Relaxed structures: MnNiP

In MnNiP, one P atom in 9 (next to 6 Mn and 3 Ni) was replaced by C, S or As. All runs used one cell of 27 atoms, in which the atoms and the lattice relaxed.

C substituting for P (next to 6 Mn and 3 Ni) in MnNiP (P-62m), 1 in 9, spin-polarized, relaxed in PBEsol:
{"group": "R3", "cell": {"a": 9.911, "c": 10.25}, "sites": [["C", "3a", 0, 0, 0.539], ["Mn", "9b", 0.0637, 0.189, 0.6661], ["Mn", "9b", 0.0666, 0.2087, 0.3247], ["Mn", "9b", 0.0695, 0.2065, 0.002], ["Ni", "9b", 0.168, 0.7513, 0.8294], ["Ni", "9b", 0.171, 0.7544, 0.5021], ["Ni", "9b", 0.1862, 0.7403, 0.1624], ["P", "3a", 0, 0, 0.1683], ["P", "3a", 0, 0, 0.842], ["P", "9b", 0.0007, 0.6628, 0.9985], ["P", "9b", 0.0041, 0.336, 0.165]]}

S substituting for P (next to 6 Mn and 3 Ni) in MnNiP (P-62m), 1 in 9, spin-polarized, relaxed in PBEsol:
{"group": "R3", "cell": {"a": 10.013, "c": 10.211}, "sites": [["Mn", "9b", 0.0671, 0.2039, 0.6681], ["Mn", "9b", 0.0671, 0.2012, 0.0004], ["Mn", "9b", 0.0677, 0.2048, 0.3313], ["Ni", "9b", 0.1711, 0.7513, 0.8337], ["Ni", "9b", 0.1714, 0.7518, 0.5001], ["Ni", "9b", 0.1732, 0.7504, 0.166], ["P", "3a", 0, 0, 0.1671], ["P", "3a", 0, 0, 0.8332], ["P", "9b", 0.0001, 0.6663, 0.3333], ["P", "9b", 0.0001, 0.3332, 0.8333], ["S", "3a", 0, 0, 0.5007]]}

As substituting for P (next to 6 Mn and 3 Ni) in MnNiP (P-62m), 1 in 9, spin-polarized, relaxed in PBEsol:
{"group": "R3", "cell": {"a": 10.066, "c": 10.23}, "sites": [["As", "3a", 0, 0, 0.1678], ["Mn", "9b", 0.0661, 0.1979, 0.6661], ["Mn", "9b", 0.0682, 0.2084, 0.335], ["Mn", "9b", 0.0684, 0.2064, 0.999], ["Ni", "9b", 0.167, 0.7547, 0.8323], ["Ni", "9b", 0.1715, 0.7508, 0.1658], ["Ni", "9b", 0.173, 0.7526, 0.5016], ["P", "3a", 0, 0, 0.4969], ["P", "3a", 0, 0, 0.8357], ["P", "9b", 0.0007, 0.3338, 0.1668], ["P", "9b", 0.002, 0.6675, 0.3332]]}
